Crystal record: LuTeF (Cmcm)

This crystal was built from InTeF (P-1) by replacing In by Lu.

The geometry is from rev-vdW-DF2 (VASP, 520 eV cutoff) under symmetry constraints. Single-point runs followed with the hybrid HSE06+D3(BJ) (VASP). Values from the machine-learned potential PET-MAD-S 1.6+D3(BJ) follow a separate relaxation.

Computing times, on virtual CPUs of a shared Intel Xeon server
Method | k-points | One run
rev-vdW-DF2 (VASP) | 6×5×4 | not given
r2SCAN+D3(BJ) (GPAW) | 6×5×4 | 8.8 min on 8 CPUs
mTASK (VASP) | 6×5×4 | not given
HSE06+D3(BJ) (VASP) | 3×3×2 | not given
DD-RSH-CAM (VASP) | 3×3×2 | not given
PET-MAD-S 1.6+D3(BJ) | n/a | under 1 s on 1 CPU
One run is the wall time to compute the 6-atom cell from scratch, at fixed geometry with those k-points, plus any analysis of its bands, orbitals and charges, which differs between methods. One run of DD-RSH-CAM (VASP) leaves out the run for its permittivity.

An atom moved by 0.9 Å as the cell relaxed, so its bonds may not be those that it was built with. The cell's proportions changed by 36% as it relaxed. Spin-orbit coupling is left out of the properties listed below, though the crystal holds Te.

Band gap (eV): rev-vdW-DF2 gives 1.39, HSE06+D3(BJ) gives 2.19
Formation energy (eV/atom): rev-vdW-DF2 gives −2.548, PET-MAD-S 1.6+D3(BJ) gives −2.824
Volume per atom (Å³): rev-vdW-DF2 gives 23.32, PET-MAD-S 1.6+D3(BJ) gives 23.03
Bulk modulus (GPa): PET-MAD-S 1.6+D3(BJ) gives 58

In rev-vdW-DF2 the gap is indirect; the valence edge is mainly Te p; the conduction edge is mainly Lu d.

At 0 K, PET-MAD-S 1.6+D3(BJ) finds no imaginary vibration in a supercell of 48 atoms.

The crystal is orthorhombic (Cmcm). Its primitive cell in JSON:
{"lattice_angstrom": [[4.0996, -0.2825, -0.1734], [0.4618, 6.4283, 0.4474], [0.4634, 3.3436, 5.5083]], "species": ["F", "F", "Lu", "Lu", "Te", "Te"], "fractional": [[0.25, 0.5583, 0.5583], [0.75, 0.4417, 0.4417], [0.25, 0.3579, 0.3579], [0.75, 0.6421, 0.6421], [0.25, 0.8442, 0.8442], [0.75, 0.1558, 0.1558]]}

Lu has 3 F at 2.27 to 2.30 and 4 Te at 2.97 to 3.10 Å.